Crystal record: C6H8P2O4S (P21/m)

C6H8P2O4S was modelled from C6H8N2O4S (P21) by replacing N by P.

How was it computed?
VASP relaxed the cell in HSE06+D3, with PBE PAW potentials (H, C, O, P, S), a 520 eV cutoff, Gaussian smearing of 0.02 eV, 25% exact exchange screened at 0.2 1/Å, and energies, forces and stresses corrected to twice the k-points along each axis by r2SCAN's change. A copy was also relaxed with r2SCAN+D3(BJ) (our DFT code).

Computing times, on virtual CPUs of a shared AMD EPYC server
Method | k-points | One run
HSE06+D3 (VASP) | 3×3×2 | not given
r2SCAN+D3(BJ) (our DFT code) | 4×4×2 | 86 s on 2 CPUs
r2SCAN+D4 (our DFT code) | 4×4×2 | 72 s on 1 CPU
TASK (VASP) | 4×4×2 | not given
HSE12 (VASP) | 2×2×1 | not given
One run is the wall time to compute the 42-atom cell from scratch, at fixed geometry with those k-points, plus any analysis of its bands, orbitals and charges, which differs between methods. Semilocal runs correct the energies, forces and stresses of HSE06+D3 (VASP) for a coarse k-mesh, and a single run's time leaves them out.

An atom moved by 2.5 Å as the cell relaxed, so its bonds may not be those that it was built with. A machine-learned potential finds that this structure, once disturbed, distorts and gains at least 47 meV per atom. The formation energy's elemental references include diamond-cubic C, orthorhombic P and the S8 molecule. HSE06+D3 (VASP): In tests on layered crystals, this functional mostly had a layer's own lattice within 1%, but put the layers 2 to 3% too far apart. The HSE06+D3 k-mesh is coarse, which can put its gap about 0.05 eV off.

What does the calculation predict?
Band gap (eV): HSE06+D3 gives 2.03, r2SCAN+D3(BJ) gives 1.45
Formation energy (eV/atom): r2SCAN+D3(BJ) gives −0.334
Volume per atom (Å³): HSE06+D3 gives 13.10, r2SCAN+D3(BJ) gives 12.76
Harmonic-mean hole mass (m_e): r2SCAN+D3(BJ) gives 0.87

In HSE06+D3 the gap is indirect; the conduction edge is mainly C p and P p. TASK in the program VASP disagrees on the harmonic-mean hole mass, giving 1.10 m_e.

What is known of its stability?
At 0 K, rVV10 in our DFT code finds it unstable, with imaginary vibration at the zone centre (down to 880i cm⁻¹).

Where are the atoms?
data_C6H8P2O4S
_symmetry_space_group_name_H-M 'P21/m'
_symmetry_Int_Tables_number 11
_cell_length_a 6.998
_cell_length_b 6.634
_cell_length_c 11.973
_cell_angle_alpha 90
_cell_angle_beta 98.19
_cell_angle_gamma 90
loop_
_atom_site_label
_atom_site_fract_x
_atom_site_fract_y
_atom_site_fract_z
H1 0.7344 0.25 0.3841
H2 0.0107 0.25 0.5298
H3 0.2576 0.25 0.7563
H4 0.0088 0.118 0.1373
H5 0.4251 0.75 0.111
H6 0.2352 0.25 0.4086
H7 0.4372 0.25 0.127
C1 0.2359 0.25 0.2501
C2 0.3957 0.25 0.7252
C3 0.1964 0.25 0.0333
C4 0.1031 0.25 0.14
C5 0.3349 0.75 0.3993
C6 0.4375 0.75 0.2022
P1 0.1864 0.75 0.5034
P2 0.4171 0.25 0.5809
O1 0.4123 0.25 0.2584
O2 0.1426 0.25 0.3378
O3 0.3868 0.25 0.0446
O4 0.0978 0.25 0.9413
S1 0.2297 0.75 0.2615